Relaxed structures: W2NiPt

The Ni and Pt atoms of W2NiPt were arranged in different patterns on the sites that they share. All patterns used one cell of 16 atoms with 8 of these sites, and the atoms and the lattice relaxed.

W2NiPt (P4/mmm), relaxed in r2SCAN (VASP):
{"group": "P4/mmm", "cell": {"a": 3.761, "c": 4.049}, "sites": [["Ni", "1d", 0.5, 0.5, 0.5], ["Pt", "1b", 0, 0, 0.5], ["W", "2f", 0, 0.5, 0]]}

W2NiPt (P4/mmm), relaxed in PBEsol (VASP):
{"group": "P4/mmm", "cell": {"a": 3.752, "c": 4.009}, "sites": [["Ni", "1d", 0.5, 0.5, 0.5], ["Pt", "1b", 0, 0, 0.5], ["W", "2f", 0, 0.5, 0]]}

W2NiPt (Cmcm), relaxed in r2SCAN (VASP):
{"group": "Cmcm", "cell": {"a": 8.021, "b": 7.674, "c": 3.722}, "sites": [["Ni", "4c", 0, 0.3775, 0.25], ["Pt", "4c", 0, 0.1306, 0.75], ["W", "8g", 0.242, 0.3768, 0.75]]}

W2NiPt (Cmcm), relaxed in PBEsol (VASP):
{"group": "Cmcm", "cell": {"a": 7.942, "b": 7.637, "c": 3.722}, "sites": [["Ni", "4c", 0, 0.3764, 0.25], ["Pt", "4c", 0, 0.1296, 0.75], ["W", "8g", 0.2419, 0.3767, 0.75]]}

W2NiPt (I4/mmm), relaxed in PBEsol (VASP):
{"group": "I4/mmm", "cell": {"a": 7.542, "c": 7.941}, "sites": [["Ni", "8i", 0, 0.2482, 0], ["Pt", "8j", 0, 0.2541, 0.5], ["W", "4d", 0, 0.5, 0.25], ["W", "4e", 0, 0, 0.234], ["W", "8f", 0.25, 0.25, 0.25]]}
